Zr2IrCo3 (R-3m)

The starting structure is a calculated one from the Alexandria database (agm005685251).

We optimised the atoms and lattice with plane-wave r2SCAN in VASP, keeping the symmetry. We then ran RPA@r2SCAN (VASP) on the result. For comparison we relaxed it with PBEsol (GPAW) and the machine-learned potential PET-OMat-S.

Computing times, on virtual CPUs of a shared Intel Xeon server
Method | k-points | One run
r2SCAN (VASP) | 9×9×9 | not given
r2SCAN (GPAW) | 9×9×9 | 4.4 min on 8 CPUs
PBEsol (GPAW) | 9×9×9 | 3.4 min on 2 CPUs
LAK (VASP) | 9×9×9 | not given
RPA@r2SCAN (VASP) | n/a | not given
PET-OMat-S | n/a | under 1 s on 1 CPU
PBEsol+DMFT (w2dynamics) | 10×10×10 | not given
One run is the wall time to compute the 6-atom cell from scratch, at fixed geometry with those k-points, plus any analysis of its bands, orbitals and charges, which differs between methods. The RPA's time for a cell covers about twenty starts of its program, on the primitive cell and several k-meshes, which count as one run. DMFT's k-points and times are for primitive cells, which can have fewer atoms, and one run covers its bands and all the iterations of its loop.

The properties listed below are for a state with no moment on Co. The RPA's numerical error is about 5 meV per atom in a crystal with a clear gap and 15 in one without, or at times three times that, so it doesn't resolve smaller differences. Its formation energies count from magnetic elements whose own energies can be 0.1 to 0.2 eV per atom off. The density of states is a broadened average over interpolated bands, and can be 20% or more from the value at the Fermi level itself.

The crystal is trigonal, R-3m (No. 166, hexagonal axes), with a = 4.887 Å, c = 12.392 Å. Its sites are Co 9d (0, 1/2, 1/2); Zr 6c (0, 0, 0.3782); Ir 3a (0, 0, 0).

Formation energy (eV/atom): r2SCAN gives −0.372, PBEsol gives −0.504, RPA@r2SCAN gives −0.440, PET-OMat-S gives −0.475
Volume per atom (Å³): r2SCAN gives 14.24, PBEsol gives 14.02, PET-OMat-S gives 14.57
Bulk modulus (GPa): PET-OMat-S gives 180
Density of states at E_F (states/eV per atom): r2SCAN gives 1.14, PBEsol gives 1.18

It has no band gap in r2SCAN, and the states at the Fermi level are mainly Co d. Dynamical mean-field theory (PBEsol+DMFT in w2dynamics; U = 7.3 eV and J = 0.88 eV on Co d) describes the paramagnet at 600 K. Such results depend on U and J. The paramagnet is a Fermi liquid. It has a mass enhancement of 1.4 and no large unscreened d moment.

At 0 K, PET-OMat-S finds no imaginary vibration in a supercell of 48 atoms.